Relaxed structures: ZnSiN2

Biaxial strain was applied to ZnSiN2 in the (11-20) plane. Positive strain is tensile. Indices refer to the conventional cell of the ordered crystal (R-3m). The atoms and the rest of the lattice relaxed, so that the only stress is the imposed one.

ZnSiN2 (R-3m), -2% biaxial strain in the (11-20) plane, relaxed in PBEsol (Quantum ESPRESSO):
{"group": "C2/m", "cell": {"a": 4.784, "b": 2.846, "c": 5.116, "beta": 108.16}, "sites": [["N", "4i", 0.2369, 0.5, 0.2057], ["Si", "2a", 0, 0, 0], ["Zn", "2d", 0, 0.5, 0.5]]}

ZnSiN2 (R-3m), -1% biaxial strain in the (11-20) plane, relaxed in PBEsol (Quantum ESPRESSO):
{"group": "C2/m", "cell": {"a": 4.833, "b": 2.831, "c": 5.168, "beta": 108.16}, "sites": [["N", "4i", 0.2358, 0.5, 0.2046], ["Si", "2a", 0, 0, 0], ["Zn", "2d", 0, 0.5, 0.5]]}

ZnSiN2 (R-3m), +1% biaxial strain in the (11-20) plane, relaxed in PBEsol (Quantum ESPRESSO):
{"group": "C2/m", "cell": {"a": 4.93, "b": 2.806, "c": 5.273, "beta": 108.16}, "sites": [["N", "4i", 0.233, 0.5, 0.2024], ["Si", "2a", 0, 0, 0], ["Zn", "2d", 0, 0.5, 0.5]]}

ZnSiN2 (R-3m), +2% biaxial strain in the (11-20) plane, relaxed in PBEsol (Quantum ESPRESSO):
{"group": "C2/m", "cell": {"a": 4.979, "b": 2.796, "c": 5.325, "beta": 108.16}, "sites": [["N", "4i", 0.2313, 0.5, 0.2012], ["Si", "2a", 0, 0, 0], ["Zn", "2d", 0, 0.5, 0.5]]}

ZnSiN2 (R-3m), +2% biaxial strain in the (11-20) plane, other dimensions held, relaxed in PBEsol (Quantum ESPRESSO):
{"group": "C2/m", "cell": {"a": 4.979, "b": 2.818, "c": 5.325, "beta": 108.16}, "sites": [["N", "4i", 0.2319, 0.5, 0.2011], ["Si", "2a", 0, 0, 0], ["Zn", "2d", 0, 0.5, 0.5]]}
